Relaxed structures from a DFT study of interstitial Ta in BN (F-43m)

They can include metastable forms and reference structures, such as a clean host or a free molecule. Learned potentials proposed many of the starting structures, and made any amorphous part.

A periodic cell (B64N64Ta, charge +2, net moment 1 μB), relaxed in DD-RSH-CAM:
129
Lattice="-7.2194 0 7.2194 0 7.2194 7.2194 -7.2194 7.2194 0" pbc="T T T"
B -5.409 3.644 1.819
B -7.203 5.437 1.816
B -3.594 1.899 1.857
B -8.961 7.302 1.867
N -2.707 2.758 2.746
N -4.508 4.545 2.722
N -6.308 6.348 2.71
N -8.093 8.155 2.735
B -3.606 0.03 3.635
B -5.409 1.83 3.626
B -1.801 1.836 3.635
B -7.201 3.635 3.621
B -3.606 3.625 3.619
B -8.993 5.438 3.628
B -5.43 5.433 3.603
B -7.216 7.249 3.605
N -6.373 8.241 4.414
N -4.504 2.723 4.522
N -6.301 4.54 4.528
N -2.7 4.49 4.485
N -8.094 6.345 4.526
N -4.487 6.357 4.495
N -9.913 8.142 4.525
N -8.116 9.949 4.525
B -5.168 7.731 4.917
B -7.2 1.832 5.417
B -8.999 3.647 5.419
B -5.408 3.608 5.424
B -3.553 5.348 5.379
B -10.809 5.443 5.428
B -7.219 5.414 5.436
B -12.618 7.245 5.426
B -9.007 7.238 5.43
B -10.818 9.039 5.427
B -7.222 9.062 5.425
B -9.007 10.824 5.417
N -2.476 6.138 6.077
B -5.073 6.73 6.072
N -4.543 8.254 6.23
N -6.307 2.722 6.324
N -8.116 4.526 6.329
N -4.496 4.491 6.349
N -9.909 6.339 6.327
N -11.716 8.142 6.326
N -8.091 8.131 6.326
N -9.904 9.937 6.327
N -6.305 9.95 6.327
N -8.059 11.704 6.316
N -6.359 6.213 6.461
B -7.196 0.032 7.216
B -8.977 1.895 7.234
B -10.817 3.646 7.227
B -7.223 3.607 7.237
B -12.617 5.442 7.229
B -9.018 5.434 7.234
B -10.811 7.242 7.227
B -12.618 9.041 7.224
B -9 9.037 7.231
B -5.433 9.086 7.241
B -10.812 10.817 7.231
B -7.187 10.836 7.232
B -8.903 12.571 7.188
B -5.508 5.277 7.348
B -7.228 7.225 7.267
Ta -3.476 6.941 7.395
N -8.095 2.747 8.13
N -9.919 4.535 8.134
N -11.717 6.342 8.127
N -13.524 8.145 8.125
N -9.903 8.143 8.125
N -6.305 8.131 8.137
N -11.713 9.94 8.132
N -8.101 9.95 8.13
N -4.504 9.961 8.129
N -9.923 11.764 8.119
N -6.305 11.76 8.13
N -8.117 13.573 8.112
N -6.365 4.436 8.183
N -8.122 6.33 8.151
N -2.571 8.365 8.261
N -4.759 6.093 8.386
B -7.201 1.835 9.026
B -9.019 3.639 9.042
B -10.821 5.441 9.031
B -12.616 7.246 9.016
B -9.007 7.244 9.034
B -10.798 9.051 9.016
B -7.208 9.051 9.042
B -12.632 10.816 9.049
B -8.992 10.849 9.042
B -7.238 5.415 9.064
B -5.486 7.22 9.121
B -10.855 12.562 9.157
N -8.123 4.526 9.946
N -9.908 6.342 9.93
N -8.1 8.148 9.931
N -4.503 8.138 9.936
N -11.707 8.16 9.904
N -13.531 9.963 9.917
N -9.899 9.956 9.928
N -6.303 9.954 9.936
N -8.104 11.763 9.932
N -9.926 13.573 9.931
N -6.349 6.328 9.986
N -11.723 11.697 9.995
B -7.213 3.633 10.844
B -9.007 5.428 10.827
B -7.205 7.24 10.844
B -10.77 7.278 10.794
B -12.616 9.116 10.768
B -8.982 9.062 10.821
B -10.797 10.849 10.854
B -12.63 12.646 10.871
N -8.068 6.332 11.704
N -6.303 8.146 11.741
N -9.879 8.152 11.718
N -11.698 9.979 11.723
N -8.099 9.958 11.734
N -13.519 11.742 11.747
N -9.9 11.766 11.737
N -11.719 13.558 11.745
B -8.928 7.233 12.562
B -10.764 9.106 12.59
B -12.609 10.861 12.647
B -14.398 12.648 12.635
N -8.11 8.143 13.54
N -9.902 9.971 13.535
N -11.716 11.759 13.544
N -13.52 13.559 13.542

A periodic cell (B64N64Ta, charge +1), relaxed in DD-RSH-CAM:
129
Lattice="-7.2194 0 7.2194 0 7.2194 7.2194 -7.2194 7.2194 0" pbc="T T T"
B -5.401 3.644 1.815
B -7.199 5.441 1.806
B -3.591 1.886 1.856
B -8.975 7.283 1.853
N -2.697 2.744 2.743
N -4.495 4.527 2.694
N -6.299 6.343 2.687
N -8.09 8.14 2.73
B -5.405 1.838 3.632
B -3.595 3.62 3.608
B -7.192 3.656 3.629
B -8.99 5.442 3.635
B -5.381 5.442 3.563
B -10.818 7.247 3.639
B -7.193 7.241 3.601
B -9.008 9.042 3.632
N -4.37 6.338 4.306
N -6.295 8.178 4.418
N -4.5 2.736 4.524
N -2.685 4.484 4.469
N -6.283 4.574 4.537
N -8.088 6.35 4.535
N -9.91 8.144 4.528
N -8.096 9.927 4.524
B -5.167 7.392 4.968
B -3.573 5.39 5.294
B -5.397 0.027 5.426
B -7.199 1.838 5.419
B -3.597 1.83 5.426
B -9 3.643 5.427
B -5.406 3.642 5.424
B -10.807 5.439 5.428
B -9.002 7.241 5.434
B -7.186 9.028 5.424
B -9 10.823 5.409
B -7.225 5.435 5.467
N -2.493 6.148 6.057
N -4.541 8.367 6.246
N -6.304 2.732 6.323
N -8.123 4.52 6.337
N -4.506 4.545 6.333
N -9.907 6.338 6.328
B -5.321 6.954 6.34
N -11.714 8.147 6.323
N -8.097 8.134 6.337
N -9.907 9.951 6.322
N -6.311 9.959 6.325
N -8.066 11.712 6.312
N -6.492 6.213 6.585
B -7.199 0.03 7.213
B -5.397 1.83 7.22
B -8.988 1.875 7.234
B -10.812 3.638 7.224
B -7.224 3.604 7.243
B -3.599 3.63 7.218
B -12.614 5.439 7.223
B -9.022 5.429 7.242
B -10.808 7.245 7.223
B -9.003 9.05 7.227
B -5.422 9.126 7.236
B -7.192 10.842 7.225
B -8.922 12.586 7.182
Ta -3.557 6.954 7.31
B -7.292 7.224 7.33
B -5.517 5.31 7.367
N -8.097 2.732 8.13
N -9.914 4.524 8.128
N -11.71 6.339 8.117
N -13.521 8.146 8.116
N -9.902 8.151 8.119
N -11.713 9.954 8.121
N -8.102 9.958 8.131
N -4.502 9.971 8.141
N -9.922 11.771 8.117
N -6.303 11.759 8.122
N -8.113 13.569 8.106
N -6.361 4.431 8.194
N -8.154 6.33 8.187
N -6.31 8.14 8.159
N -2.593 8.33 8.256
N -4.733 6.084 8.43
B -9.013 3.625 9.04
B -10.806 5.433 9.015
B -12.609 7.248 9.006
B -9.008 7.243 9.036
B -14.418 9.042 9.028
B -10.798 9.059 9.007
B -8.993 10.858 9.04
B -7.239 5.408 9.075
B -5.478 7.216 9.134
B -7.206 9.062 9.053
B -12.631 10.809 9.058
B -10.847 12.569 9.165
N -8.114 4.51 9.947
N -9.871 6.336 9.889
N -4.502 8.142 9.949
N -11.692 8.162 9.883
N -8.099 8.155 9.935
N -13.522 9.94 9.927
N -9.896 9.962 9.924
N -6.299 9.965 9.944
N -8.099 11.77 9.933
N -9.916 13.565 9.948
N -6.349 6.327 9.994
N -11.718 11.69 10.003
B -10.738 7.246 10.723
B -8.995 5.421 10.814
B -7.205 7.244 10.846
B -12.607 9.076 10.782
B -8.985 9.067 10.824
B -14.422 10.833 10.844
B -10.799 10.842 10.855
B -12.628 12.64 10.874
N -8.067 6.334 11.699
N -9.881 8.153 11.701
N -6.301 8.151 11.744
N -11.703 9.97 11.711
N -8.093 9.967 11.737
N -13.519 11.739 11.746
N -9.898 11.762 11.742
N -11.717 13.556 11.747
B -8.939 7.238 12.552
B -10.793 9.111 12.586
B -12.61 10.854 12.64
B -14.402 12.648 12.632
N -8.11 8.143 13.534
N -9.899 9.967 13.533
N -11.713 11.754 13.54
N -13.519 13.558 13.538

A periodic cell (B64N64Ta, net moment 1 μB), relaxed in DD-RSH-CAM:
129
Lattice="-7.2194 0 7.2194 0 7.2194 7.2194 -7.2194 7.2194 0" pbc="T T T"
B -5.457 5.416 0.057
B -1.78 0.035 1.779
B -3.604 1.825 1.797
B -7.236 5.419 1.819
B -3.615 5.405 1.798
B -5.418 7.195 1.784
N -2.703 2.724 2.701
N -4.518 4.51 2.706
N -6.32 6.316 2.702
N -8.105 8.148 2.696
B -3.541 0.1 3.541
B -5.412 1.82 3.607
B -1.796 1.825 3.604
B -7.227 3.616 3.612
B -3.609 3.616 3.609
B -5.419 5.415 3.608
B -1.798 5.404 3.616
B -8.945 5.473 3.574
B -7.204 7.236 3.604
B -3.601 7.185 3.601
B -5.434 8.918 3.584
B -7.246 10.796 3.67
N -4.512 2.715 4.51
N -6.32 4.517 4.511
N -2.708 4.51 4.516
N -4.513 6.311 4.511
N -8.07 6.373 4.498
N -6.333 8.102 4.514
N -9.897 8.168 4.497
N -8.152 9.898 4.526
B -10.468 5.742 5.255
B -5.409 0.033 5.409
B -7.221 1.817 5.418
B -3.606 1.819 5.412
B -5.416 3.617 5.416
B -8.994 3.664 5.424
B -7.208 5.433 5.414
B -3.608 5.415 5.418
B -5.417 7.214 5.417
B -1.785 7.195 5.418
B -8.978 7.272 5.411
B -3.588 8.922 5.43
B -7.255 8.988 5.427
B -9.041 10.824 5.434
B -0.052 5.414 5.456
B -5.813 10.878 5.822
N -6.316 2.717 6.313
N -8.099 4.526 6.337
N -4.513 4.517 6.318
N -6.318 6.323 6.317
N -2.704 6.316 6.318
N -11.73 8.132 6.314
N -8.128 8.12 6.329
N -4.516 8.103 6.331
N -9.937 9.925 6.327
N -9.878 6.402 6.37
N -6.432 9.798 6.432
N -8.175 11.733 6.37
B -7.215 0.015 7.214
B -9.025 1.828 7.208
B -5.418 1.816 7.22
B -7.219 3.627 7.218
B -3.613 3.615 7.226
B -9.018 5.415 7.232
B -5.414 5.432 7.209
B -1.818 5.419 7.235
B -10.839 7.225 7.226
B -7.226 7.212 7.226
B -3.604 7.236 7.205
B -9.042 9.017 7.229
B -3.672 10.798 7.249
B -5.427 8.988 7.257
B -7.302 10.82 7.303
N -8.118 2.724 8.114
N -9.943 4.511 8.111
N -6.338 4.525 8.098
N -11.739 6.307 8.115
N -8.128 6.311 8.128
N -4.5 6.37 8.07
N -13.533 8.13 8.114
N -9.935 8.1 8.111
N -6.331 8.118 8.128
N -2.698 8.148 8.103
N -11.729 9.931 8.123
N -9.923 11.736 8.119
N -8.116 13.551 8.114
N -8.157 9.914 8.155
N -4.527 9.896 8.153
N -6.374 11.734 8.176
B -3.575 5.471 8.949
B -7.209 1.827 9.023
B -9.022 3.617 9.022
B -5.427 3.662 8.993
B -7.231 5.414 9.019
B -9.028 7.201 9.028
B -5.41 7.272 8.979
B -10.839 8.96 8.979
B -7.229 9.017 9.043
B -9.034 10.831 9.034
B -5.434 10.825 9.043
N -11.807 11.939 9.687
N -8.112 4.51 9.94
N -9.923 6.296 9.922
N -6.37 6.397 9.881
N -11.74 8.054 9.877
N -8.113 8.1 9.934
N -4.498 8.168 9.896
N -9.856 9.804 9.85
N -13.518 9.94 9.945
N -6.329 9.925 9.936
N -8.121 11.736 9.92
N -9.885 13.586 9.882
B -5.25 5.743 10.474
B -7.225 7.225 10.84
B -8.982 8.962 10.839
B -10.782 10.268 10.77
N -11.644 9.563 11.635
N -11.643 13.714 11.636
N -8.117 6.306 11.738
N -9.88 8.056 11.738
N -6.317 8.133 11.728
N -8.127 9.933 11.726
Ta -11.709 11.619 11.725
N -9.68 11.949 11.803
N -13.744 11.597 11.938
N -8.118 8.132 13.53
N -9.951 9.944 13.514
N -13.533 13.541 13.531
N -11.95 11.594 13.756

A periodic cell (B64N64Ta, charge -1), relaxed in DD-RSH-CAM:
129
Lattice="-7.2194 0 7.2194 0 7.2194 7.2194 -7.2194 7.2194 0" pbc="T T T"
B -5.415 3.604 1.823
B -3.613 5.406 1.811
N -8.033 8.205 2.53
N -2.757 2.755 2.627
N -6.263 6.262 2.628
N -4.516 4.503 2.711
B -1.663 2.149 3.338
B -6.868 7.356 3.339
B -5.404 1.793 3.615
B -7.225 3.615 3.615
B -3.619 3.61 3.607
B -5.408 5.4 3.607
N -6.057 8.059 4.312
N -8.181 10.181 4.309
N -4.502 2.686 4.507
N -6.333 4.517 4.507
N -2.727 4.533 4.498
N -4.486 6.292 4.498
N -8.367 6.066 4.633
N -10.172 7.871 4.632
Ta -8.122 8.115 4.625
B -9.424 6.814 5.333
B -5.412 3.606 5.403
B -1.805 3.635 5.359
B -7.297 5.389 5.43
B -3.607 5.411 5.395
B -5.383 7.214 5.36
B -10.849 8.941 5.43
B -3.614 9.02 5.41
B -5.416 10.822 5.414
B -7.217 12.623 5.41
B -7.153 9.083 5.953
N -6.312 2.706 6.299
N -8.137 4.476 6.344
N -4.508 4.511 6.295
N -6.34 6.336 6.292
N -2.703 6.315 6.306
N -11.762 8.1 6.344
N -4.509 8.122 6.313
N -9.902 9.897 6.292
N -8.115 11.728 6.313
N -10.037 6.201 6.447
N -6.234 10.003 6.436
N -8.004 8.233 6.681
B -5.404 1.801 7.2
B -7.218 3.614 7.2
B -3.595 3.6 7.19
B -5.418 5.423 7.19
B -1.803 5.411 7.211
B -3.607 7.215 7.211
B -3.615 10.812 7.227
B -5.426 12.622 7.227
B -9.04 5.382 7.252
B -10.855 7.198 7.252
B -7.193 7.209 7.314
B -9.029 9.044 7.313
B -5.367 9.015 7.281
B -7.222 10.87 7.28
N -8.109 2.731 8.076
N -9.937 4.502 8.125
N -6.308 4.524 8.091
N -11.736 6.301 8.125
N -8.122 6.302 8.134
N -4.509 6.315 8.105
N -13.506 8.129 8.076
N -9.935 8.116 8.134
N -2.705 8.12 8.111
N -11.713 9.93 8.091
N -4.498 9.917 8.143
N -9.923 11.729 8.105
N -6.32 11.74 8.143
N -8.118 13.533 8.111
N -6.264 8.112 8.185
N -8.126 9.974 8.185
B -7.162 1.856 8.939
B -9.023 3.645 8.981
B -5.392 3.626 8.989
B -7.215 5.427 9.003
B -3.604 5.414 9.006
B -12.592 7.216 8.981
B -9.023 7.214 9.023
B -5.393 7.214 9.044
B -1.793 7.226 9.003
B -10.81 9.023 9.003
B -3.612 9.013 9.024
B -9.024 10.844 9.043
B -7.225 12.627 9.024
B -7.207 9.03 9.053
N -8.107 4.561 9.87
N -9.923 6.314 9.918
N -6.314 6.311 9.921
N -11.677 8.131 9.87
N -8.12 8.118 9.928
N -4.512 8.109 9.927
N -9.927 9.924 9.921
N -6.312 9.926 9.944
N -13.495 9.963 9.876
N -11.727 11.73 9.905
N -8.129 11.726 9.927
N -9.929 13.528 9.908
B -7.18 3.681 10.779
B -9.02 5.42 10.81
B -10.818 7.218 10.81
B -7.215 7.211 10.826
B -3.67 7.165 10.824
B -9.026 9.023 10.825
B -12.557 9.059 10.779
B -10.845 10.81 10.824
B -12.648 12.612 10.824
B -9.073 12.568 10.824
N -8.12 6.311 11.724
N -9.926 8.118 11.724
N -6.317 8.111 11.73
N -11.724 9.931 11.725
N -8.127 9.921 11.73
N -13.526 11.733 11.725
N -9.988 11.662 11.726
N -11.795 13.468 11.726
B -9.023 7.215 12.627
B -7.216 9.022 12.627
B -9.046 10.81 12.636
B -10.898 12.559 12.649
B -12.647 14.411 12.636
N -8.12 8.118 13.527
N -9.935 9.912 13.537
N -11.761 11.696 13.549
N -13.546 13.522 13.537
B -7.213 7.218 14.429
B -9.02 9.025 14.429

A periodic cell (B64N64Ta, charge -2, net moment 1 μB), relaxed in DD-RSH-CAM:
129
Lattice="-7.2194 0 7.2194 0 7.2194 7.2194 -7.2194 7.2194 0" pbc="T T T"
B -5.463 5.415 0.059
B -1.786 0.035 1.782
B -3.612 1.823 1.796
B -3.616 5.411 1.795
N -2.704 2.725 2.7
N -4.519 4.512 2.707
N -6.319 6.321 2.701
N -8.104 8.153 2.695
B -3.556 0.084 3.55
B -5.415 1.814 3.604
B -1.796 1.824 3.608
B -3.609 3.616 3.607
B -5.421 5.42 3.607
B -1.795 5.41 3.615
B -8.948 5.477 3.568
B -7.199 7.242 3.608
B -3.599 7.189 3.603
B -5.42 8.935 3.582
B -7.237 10.81 3.689
N -4.513 2.716 4.508
N -6.318 4.521 4.508
N -2.71 4.511 4.515
N -4.515 6.31 4.51
N -8.063 6.379 4.495
N -6.328 8.105 4.511
N -9.898 8.166 4.497
N -8.155 9.896 4.527
B -10.496 5.7 5.276
B -5.403 0.019 5.398
B -7.219 1.82 5.408
B -3.606 1.814 5.411
B -5.419 3.618 5.414
B -9.025 3.654 5.386
B -7.214 5.434 5.413
B -3.608 5.419 5.418
B -5.418 7.22 5.417
B -1.789 7.195 5.41
B -8.985 7.262 5.413
B -3.595 8.934 5.415
B -7.245 8.989 5.432
B -9.04 10.825 5.436
B -0.056 5.411 5.458
B -5.801 10.896 5.81
N -6.316 2.718 6.312
N -8.103 4.526 6.332
N -4.514 4.518 6.313
N -6.318 6.323 6.315
N -2.706 6.318 6.318
N -11.73 8.131 6.312
N -8.127 8.117 6.327
N -4.519 8.099 6.335
N -9.939 9.923 6.323
N -9.877 6.401 6.369
N -6.428 9.791 6.43
N -8.186 11.734 6.376
B -7.216 0.018 7.211
B -9.035 1.838 7.205
B -5.416 1.818 7.218
B -7.223 3.634 7.216
B -3.612 3.615 7.226
B -9.021 5.418 7.226
B -5.414 5.434 7.213
B -1.821 5.417 7.235
B -10.833 7.222 7.224
B -7.226 7.212 7.226
B -3.611 7.237 7.205
B -9.039 9.014 7.229
B -3.689 10.81 7.242
B -5.435 8.986 7.251
B -7.289 10.809 7.288
N -8.119 2.728 8.115
N -9.945 4.517 8.111
N -6.338 4.526 8.096
N -11.74 6.314 8.119
N -8.128 6.312 8.126
N -4.5 6.369 8.067
N -13.534 8.136 8.115
N -9.934 8.097 8.105
N -6.332 8.115 8.129
N -2.7 8.15 8.103
N -11.732 9.932 8.111
N -8.153 9.91 8.147
N -9.917 11.74 8.106
N -8.119 13.556 8.114
N -4.532 9.896 8.155
N -6.382 11.735 8.186
B -3.577 5.455 8.949
B -7.204 1.838 9.027
B -9.022 3.623 9.021
B -5.404 3.668 9.002
B -7.226 5.42 9.022
B -12.632 7.203 9.004
B -9.026 7.206 9.029
B -5.418 7.257 8.988
B -10.828 8.984 8.977
B -7.235 9.012 9.042
B -9.041 10.82 9.023
B -5.44 10.825 9.04
B -7.24 12.636 9.04
N -11.777 11.919 9.667
N -9.859 9.806 9.798
N -8.113 4.515 9.942
N -9.924 6.296 9.92
N -6.366 6.393 9.873
N -11.736 8.058 9.872
N -8.114 8.098 9.933
N -4.501 8.168 9.895
N -13.515 9.95 9.946
N -6.329 9.924 9.935
N -8.121 11.737 9.915
N -9.885 13.59 9.88
B -5.258 5.69 10.485
B -7.226 7.22 10.829
B -9.02 9.01 10.847
B -7.226 10.833 10.83
B -10.594 10.209 10.939
N -11.638 9.547 11.621
N -11.645 13.715 11.636
N -8.119 6.31 11.737
N -9.885 8.034 11.741
N -6.317 8.129 11.725
N -8.106 9.938 11.724
Ta -11.722 11.606 11.721
N -9.667 11.975 11.788
N -13.781 11.593 11.98
N -8.121 8.137 13.528
N -9.958 9.946 13.524
N -13.539 13.549 13.535
N -11.982 11.6 13.784

A periodic cell (B64N64Ta, charge -3), relaxed in DD-RSH-CAM:
129
Lattice="-7.2194 0 7.2194 0 7.2194 7.2194 -7.2194 7.2194 0" pbc="T T T"
B -3.532 3.593 0.071
B -3.611 1.831 1.782
B -5.418 3.627 1.792
B -7.205 5.405 1.804
B -9.005 7.216 1.805
N -2.704 2.71 2.701
N -4.508 4.518 2.701
N -6.308 6.305 2.701
N -8.109 8.119 2.7
B -3.601 0.062 3.57
B -1.817 1.794 3.61
B -7.223 3.614 3.613
B -3.611 3.616 3.597
B -0.071 3.58 3.614
B -5.41 5.415 3.597
B -7.207 7.214 3.605
B -5.414 8.943 3.607
B -9 5.435 3.67
N -4.514 2.714 4.505
N -6.312 4.516 4.515
N -2.719 4.514 4.506
N -4.51 6.316 4.511
N -8.088 6.35 4.519
N -9.922 8.136 4.506
N -6.335 8.094 4.507
N -8.179 9.881 4.507
B -7.21 1.802 5.414
B -5.412 3.61 5.417
B -1.839 3.604 5.426
B -7.206 5.424 5.428
B -3.609 5.42 5.416
B -0.096 5.421 5.397
B -5.414 7.226 5.413
B -9.005 7.251 5.429
B -10.837 9.013 5.416
B -7.254 8.991 5.417
B -3.586 8.951 5.436
B -8.95 3.603 5.462
B -6.047 11.059 5.742
B -10.469 5.33 5.769
N -6.303 2.706 6.318
N -4.515 4.52 6.318
N -6.313 6.331 6.315
N -2.713 6.325 6.318
N -11.731 8.115 6.304
N -8.132 8.127 6.321
N -4.509 8.116 6.325
N -9.95 9.924 6.321
N -8.227 11.74 6.349
N -8.056 4.509 6.365
N -9.826 6.435 6.399
N -6.44 9.813 6.37
B -5.647 12.217 6.833
B -8.992 1.791 7.223
B -7.198 3.614 7.234
B -5.415 5.439 7.214
B -1.831 5.41 7.234
B -7.223 7.24 7.218
B -3.611 7.244 7.205
B -12.624 9.009 7.216
B -9.036 9.035 7.234
B -5.427 9.043 7.2
B -10.835 10.832 7.233
B -7.258 10.831 7.239
B -8.972 5.431 7.272
B -10.829 7.219 7.267
N -8.093 2.697 8.131
N -6.34 4.527 8.098
N -8.111 6.339 8.132
N -4.507 6.383 8.063
N -13.514 8.105 8.111
N -9.913 8.144 8.121
N -2.691 8.126 8.116
N -6.328 8.157 8.1
N -11.73 9.936 8.128
N -8.163 9.933 8.144
N -4.508 9.934 8.113
N -9.936 11.74 8.128
N -8.11 13.529 8.117
N -9.845 4.504 8.188
N -11.633 6.391 8.194
N -6.351 11.694 8.153
B -8.995 3.616 9.045
B -5.43 3.678 9.01
B -7.245 5.433 9.015
B -10.821 5.45 9.008
B -3.604 5.467 8.975
B -12.576 7.179 8.992
B -9.027 7.233 9.031
B -5.432 7.29 8.97
B -14.408 9.017 9.025
B -10.83 8.984 9.003
B -7.232 9.05 9.02
B -9.034 10.835 9.04
N -11.858 11.978 9.675
N -6.432 6.422 9.839
N -8.128 4.512 9.921
N -9.904 6.32 9.943
N -11.735 8.086 9.906
N -8.121 8.137 9.923
N -4.508 8.19 9.87
N -9.863 9.837 9.878
N -13.527 9.929 9.936
N -6.321 9.941 9.923
N -8.133 11.732 9.947
N -9.909 13.555 9.923
B -5.326 5.777 10.473
B -9.025 5.424 10.826
B -10.814 7.211 10.825
B -7.252 7.249 10.818
B -8.988 8.986 10.841
B -5.421 9.044 10.811
B -10.794 10.34 10.802
N -11.82 13.758 11.513
N -8.158 6.339 11.716
N -9.88 8.078 11.747
N -6.343 8.156 11.714
N -11.636 9.595 11.66
N -8.099 9.915 11.737
Ta -11.772 11.674 11.742
N -13.874 11.635 11.801
N -9.685 11.838 11.946
B -9.01 7.209 12.634
B -5.427 7.225 12.573
N -8.096 8.106 13.538
N -13.552 13.523 13.462
N -9.876 9.894 13.555
N -11.406 11.831 13.788
B -14.394 14.407 14.421

A periodic cell (B64N64Ta, charge +4, net moment 1 μB), relaxed in r2SCAN with forces of up to 0.28 eV/Å left:
129
Lattice="-7.2194 0 7.2194 0 7.2194 7.2194 -7.2194 7.2194 0" pbc="T T T"
B -5.401 3.633 1.807
B -7.195 5.428 1.806
B -3.566 1.911 1.892
B -8.917 7.264 1.892
N -4.487 4.533 2.708
N -6.297 6.343 2.708
N -2.682 2.773 2.765
N -8.056 8.147 2.765
B -5.395 5.435 3.471
B -5.403 1.813 3.625
B -3.579 3.635 3.631
B -9.017 5.426 3.624
B -10.809 7.24 3.637
B -7.196 7.25 3.629
B -8.993 9.056 3.648
N -4.486 2.714 4.523
N -2.665 4.506 4.503
N -8.116 6.342 4.521
N -9.902 8.146 4.529
N -6.326 8.163 4.5
N -8.098 9.951 4.536
N -6.268 4.559 4.552
N -4.514 6.314 4.551
B -7.195 1.812 5.422
B -5.395 3.476 5.429
B -9.018 3.632 5.421
B -10.811 5.44 5.434
B -7.353 5.433 5.427
B -5.389 5.439 5.425
B -3.415 5.395 5.38
B -12.607 7.237 5.434
B -9.024 7.248 5.439
B -5.438 7.413 5.376
B -10.8 9.025 5.44
B -7.216 9.074 5.438
B -8.975 10.833 5.439
N -2.504 6.188 6.188
N -4.648 8.317 6.188
N -6.298 2.713 6.334
N -8.117 4.53 6.333
N -4.522 4.553 6.309
N -9.906 6.342 6.334
N -6.28 6.303 6.306
N -11.706 8.143 6.335
N -8.098 8.142 6.334
N -9.906 9.95 6.335
N -6.325 9.982 6.335
N -8.067 11.726 6.336
B -8.921 1.907 7.248
B -10.807 3.648 7.233
B -7.203 3.627 7.244
B -12.607 5.441 7.232
B -9.023 5.444 7.243
B -14.399 7.243 7.233
B -10.807 7.24 7.236
B -12.603 9.026 7.243
B -9.004 9.044 7.25
B -5.454 9.122 7.222
B -7.196 10.854 7.238
B -8.926 12.596 7.223
B -7.26 7.293 7.289
B -10.756 10.79 7.29
B -5.473 5.357 7.395
Ta -3.566 7.266 7.364
N -8.057 2.772 8.142
N -9.901 4.54 8.141
N -11.706 6.342 8.137
N -8.099 6.34 8.137
N -13.508 8.148 8.141
N -9.904 8.145 8.14
N -6.304 8.14 8.135
N -11.709 9.95 8.138
N -8.102 9.947 8.141
N -4.488 9.955 8.136
N -9.91 11.746 8.134
N -6.293 11.754 8.136
N -8.091 13.562 8.138
N -6.342 4.487 8.162
N -4.695 6.143 8.329
N -2.456 8.369 8.332
B -10.799 5.446 9.022
B -12.602 7.249 9.022
B -9.004 7.252 9.042
B -10.796 9.044 9.042
B -7.215 9.05 9.047
B -8.998 10.834 9.047
B -8.992 3.655 9.052
B -7.222 5.436 9.072
B -5.471 7.231 9.121
B -14.394 9.057 9.052
B -12.613 10.827 9.072
B -10.817 12.581 9.119
N -8.1 4.54 9.949
N -9.906 6.342 9.947
N -11.708 8.144 9.947
N -8.102 8.146 9.943
N -4.486 8.141 9.934
N -13.509 9.949 9.949
N -9.903 9.947 9.943
N -6.297 9.952 9.944
N -8.097 11.752 9.943
N -9.907 13.565 9.933
N -6.332 6.338 9.98
N -11.71 11.719 9.978
B -8.976 5.442 10.833
B -10.753 7.297 10.79
B -9 9.049 10.833
B -12.608 9.073 10.833
B -7.249 10.799 10.795
B -7.201 7.241 10.855
B -10.808 10.848 10.854
B -14.412 10.857 10.856
B -12.618 12.65 10.871
N -8.073 6.341 11.728
N -9.908 8.141 11.744
N -6.293 8.143 11.745
N -11.708 9.974 11.728
N -8.097 9.951 11.744
N -9.906 11.755 11.745
N -11.709 13.559 11.746
N -13.513 11.755 11.751
B -8.939 7.237 12.599
B -10.812 9.108 12.6
B -12.615 10.871 12.65
B -14.396 12.653 12.65
N -8.093 8.148 13.553
N -9.901 9.952 13.553
N -11.708 11.757 13.552
N -13.51 13.56 13.552
